Relaxed structures: YC2

One point defect at a time was put into YC2: C vacancy; Y vacancy. The perfect cell has 24 atoms. Its lattice was held, and the atoms relaxed.

A neutral C vacancy in YC2 (I4/mmm), 24-atom cell, relaxed in r2SCAN (VASP):
{"group": "I4mm", "cell": {"a": 7.354, "c": 12.364}, "sites": [["C", "2a", 0, 0, 0.1942], ["C", "2a", 0, 0, 0.298], ["C", "2a", 0, 0, 0.7617], ["C", "4b", 0, 0.5, 0.2016], ["C", "4b", 0, 0.5, 0.3056], ["C", "8c", 0.2444, 0.2444, 0.5553], ["C", "8c", 0.2479, 0.2479, 0.951], ["Y", "2a", 0, 0, 0.5042], ["Y", "2a", 0, 0, 0.9845], ["Y", "4b", 0, 0.5, 0.0038], ["Y", "8c", 0.2369, 0.2369, 0.7533]]}

A neutral C vacancy in YC2 (I4/mmm), 24-atom cell, relaxed in PBEsol (VASP):
{"group": "I4mm", "cell": {"a": 7.249, "c": 12.298}, "sites": [["C", "2a", 0, 0, 0.1931], ["C", "2a", 0, 0, 0.2983], ["C", "2a", 0, 0, 0.7622], ["C", "4b", 0, 0.5, 0.2011], ["C", "4b", 0, 0.5, 0.3064], ["C", "8c", 0.2452, 0.2452, 0.5559], ["C", "8c", 0.2483, 0.2483, 0.9503], ["Y", "2a", 0, 0, 0.5043], ["Y", "2a", 0, 0, 0.984], ["Y", "4b", 0, 0.5, 0.0039], ["Y", "8c", 0.2385, 0.2385, 0.7534]]}

A neutral Y vacancy in YC2 (I4/mmm), 24-atom cell, relaxed in r2SCAN (VASP):
{"group": "I4/mmm", "cell": {"a": 7.354, "c": 12.364}, "sites": [["C", "4e", 0, 0, 0.2], ["C", "4e", 0, 0, 0.3033], ["C", "8g", 0, 0.5, 0.1977], ["C", "16m", 0.2435, 0.2435, 0.4485], ["Y", "2b", 0, 0, 0.5], ["Y", "4c", 0, 0.5, 0], ["Y", "8f", 0.25, 0.25, 0.25]]}

A neutral Y vacancy in YC2 (I4/mmm), 24-atom cell, relaxed in PBEsol (VASP):
{"group": "I4/mmm", "cell": {"a": 7.249, "c": 12.298}, "sites": [["C", "4e", 0, 0, 0.199], ["C", "4e", 0, 0, 0.3036], ["C", "8g", 0, 0.5, 0.1971], ["C", "16m", 0.2444, 0.2444, 0.448], ["Y", "2b", 0, 0, 0.5], ["Y", "4c", 0, 0.5, 0], ["Y", "8f", 0.25, 0.25, 0.25]]}
